Crystal record: NiGaPb2O6 (R3)

The starting structure is a calculated one from the Alexandria database (agm004950078).

r2SCAN: meta-GGA DFT (VASP), gave the structure
PBEsol: plane-wave DFT (VASP), relaxed for itself
PBEsol+SOC: plane-wave DFT (VASP), at the r2SCAN geometry
CHGNet 0.3.0: machine-learned potential, relaxed for itself

Computing times, on virtual CPUs of a shared Intel Xeon server
Method | k-points | One run
r2SCAN (VASP) | 7×7×7 | not given
PBEsol (VASP) | 7×7×7 | not given
PBEsol+SOC (VASP) | 7×7×7 | not given
TM (VASP) | 7×7×7 | not given
CHGNet 0.3.0 | n/a | under 1 s on 1 CPU
PBEsol+DMFT (w2dynamics) | 8×8×8 | 12 min on 8 CPUs
One run is the wall time to compute the 10-atom cell from scratch, at fixed geometry with those k-points, plus any analysis of its bands, orbitals and charges, which differs between methods. DMFT's k-points and times are for primitive cells, which can have fewer atoms, and one run covers its bands and all the iterations of its loop.

A machine-learned potential finds that this structure, once disturbed, distorts and gains at least 8 meV per atom. r2SCAN tends to overstate a metal's moments. r2SCAN often misses the gap of magnetic compounds like this one. The density of states is a broadened average over interpolated bands, and can be 20% or more from the value at the Fermi level itself. The spins were started parallel, and another order may lie lower.

Trigonal, R3 (No. 146, hexagonal axes), with a = 5.431 Å, c = 14.059 Å
O 9b (0.2977, 0.3551, 0.2848), 9b (0.3212, 0.0672, 0.1142)
Ni 3a (0, 0, 0.2138)
Ga 3a (0, 0, 0.7123)
Pb 3a (0, 0, 0.9975), 3a (0, 0, 0.4876)

Property | r2SCAN | PBEsol | PBEsol+SOC | CHGNet 0.3.0
Formation energy (eV/atom) | −1.286 | −1.118 | n/a | n/a
Spin moment per atom (μB) | 0.26 | 0.20 | 0.21 | n/a
Volume per atom (Å³) | 11.97 | 11.82 | n/a | 12.35
Bulk modulus (GPa) | n/a | n/a | n/a | 88
Density of states at E_F (states/eV per atom) | 0.21 | 0.32 | 0.32 | n/a

It has no band gap in r2SCAN, and the states at the Fermi level are mainly O p and Pb s. The hybrid HSE06 in the program VASP has no result, as it failed a test of convergence. Dynamical mean-field theory (PBEsol+DMFT in w2dynamics; U = 8.9 eV and J = 0.93 eV on Ni d; a static U of 8 eV on O p) describes the paramagnet at 600 K. Such results depend on U and J, and some true Mott insulators stay metals. The paramagnet is a metal whose carriers scatter off the localised d electrons of Ni, so no mass enhancement is given. It has unscreened d moments of up to 1.9 μB.

At 0 K, CHGNet 0.3.0 finds a vibration that is very soft or unstable.